Computed properties of Zr3TiSe2Te6 (P2/m)

The starting structure is that of ZrTe2 (P-3m1), with 1/4 of the Te replaced by Se and 1/4 of the Zr replaced by Ti in one ordered arrangement.

VASP relaxed the cell in r2SCAN+D3(BJ), with PBE PAW potentials (Ti_sv, Se, Zr_sv, Te), a 450 eV cutoff, Gaussian smearing of 0.1 eV. That geometry also served for the hybrid HSE06+D3(BJ) (VASP). A copy was also relaxed with rev-vdW-DF2 (VASP).

Computing times, on virtual CPUs of a shared Intel Xeon server
Method | k-points | One run
r2SCAN+D3(BJ) (VASP) | 4×9×4 | 2.3 min on 12 CPUs
rev-vdW-DF2 (VASP) | 4×9×4 | 2.9 min on 6 CPUs
MVS (VASP) | 4×9×4 | 8.8 min on 6 CPUs
HSE06+D3(BJ) (VASP) | 4×8×4 | 55 min on 16 CPUs
One run is the wall time to compute the 12-atom cell from scratch, at fixed geometry with those k-points, plus any analysis of its bands, orbitals and charges, which differs between methods. HSE06+D3(BJ) (VASP) takes its exact exchange from every second k-point along each axis.

HSE06+D3(BJ) tends to make a metal's bands too wide and its moments too large, so a GGA is often nearer to measurement. The density of states is a broadened average over interpolated bands, and can be 20% or more from the value at the Fermi level itself.

The crystal is monoclinic (P2/m). Its primitive cell in extended XYZ format, in Å:
12
Lattice="9.4233 0 0.107 0 3.8791 0 0.0671 0 9.4738" pbc="T T T"
Ti 4.745 0 4.79
Se 9.032 0 6.905
Se 0.458 0 2.676
Zr 0 0 0
Zr 2.285 1.94 2.442
Zr 7.205 1.94 7.139
Te 6.713 1.94 4.321
Te 7.345 1.94 0.576
Te 2.146 1.94 9.004
Te 2.777 1.94 5.26
Te 4.412 0 2.031
Te 5.079 0 7.55

Property | Method and value
Formation energy (eV/atom) | r2SCAN+D3(BJ) gives −1.115, rev-vdW-DF2 gives −0.954
Volume per atom (Å³) | r2SCAN+D3(BJ) gives 28.86, rev-vdW-DF2 gives 28.05
Density of states within 0.4 eV of E_F (states/eV per atom) | r2SCAN+D3(BJ) gives 0.29, HSE06+D3(BJ) gives 0.18, rev-vdW-DF2 gives 0.38

It has no band gap in r2SCAN+D3(BJ), and the states at the Fermi level are mainly Zr d, Ti d and Te p. It has none in HSE06+D3(BJ) either.